Tetragonal LiNiGa4 from first principles

The starting structure is that of LiRuSn4 (I4/mcm), with Ru replaced by Ni, and Sn replaced by Ga.

Method
VASP relaxed the atoms and the lattice in PBE, with PBE PAW potentials (Li_sv, Ni_pv, Ga_d), a 520 eV cutoff, Gaussian smearing of 0.1 eV and 6×6×6 k-points along the computed cell's own vectors. The spins are collinear and spin–orbit coupling is left out, so no moment has an orbital part. An atom's moment is the part within a sphere round it, so the atoms' moments needn't add up to the cell's.

Computing times, on virtual CPUs of a shared server
Method | k-points | Work | Runs | Total CPU time
PBE (VASP) | 6×6×6 | 1 cell of 12 atoms, relaxed | 8 | 2.9 h
A total includes any relaxation, mostly from another method's geometry, and further runs for band edges, spin states, other properties or references, whose cells and meshes can differ.

The PBE formation energy is against the pure elements, each relaxed by the same method, and has no fitted corrections. In a test on known compounds, such values lay typically 0.05 eV per atom from measured enthalpies, and over 0.18 in one case of ten. It doesn't show whether the crystal is stable against other compounds.

Structure
The crystal is tetragonal (I4/mcm). Its 12-atom cell in JSON:
{"lattice_angstrom": [[-3.0077, 3.0077, 5.1788], [3.0077, -3.0077, 5.1788], [3.0077, 3.0077, -5.1788]], "species": ["Li", "Li", "Ni", "Ni", "Ga", "Ga", "Ga", "Ga", "Ga", "Ga", "Ga", "Ga"], "fractional": [[0.5, 0.5, 0.0], [0.0, 0.0, 0.0], [0.75, 0.75, 0.0], [0.25, 0.25, 0.0], [0.1972, 0.0309, 0.5], [0.0309, 0.5309, 0.8337], [0.6972, 0.1972, 0.1663], [0.3028, 0.8028, 0.8337], [0.9691, 0.4691, 0.1663], [0.8028, 0.9691, 0.5], [0.4691, 0.3028, 0.5], [0.5309, 0.6972, 0.5]]}

Spin moments in μB, in the same order of atoms:
PBE: 0.00 0.00 0.00 0.00 0.00 0.00 0.00 0.00 0.00 0.00 0.00 0.00

Results
Net spin moment of the 12-atom cell: PBE gives 0.00 μB
Formation energy: PBE gives −0.241 eV/atom
Volume: PBE gives 15.62 Å³ per atom

In PBE the state given has no atom with a moment of 0.1 μB or more, and no gap or one of under 0.1 eV. Its spins started with sizes of 1.5 μB on Ni. The crystal was first relaxed from a start with parallel spins, and two other patterns of signs were then tried at that geometry. Both ended with much the same moments as the first. An order that wasn't tried may lie lower. The relaxation kept the symmetry of the atoms and their starting spins. Any distortions of under 0.02 Å were then averaged out.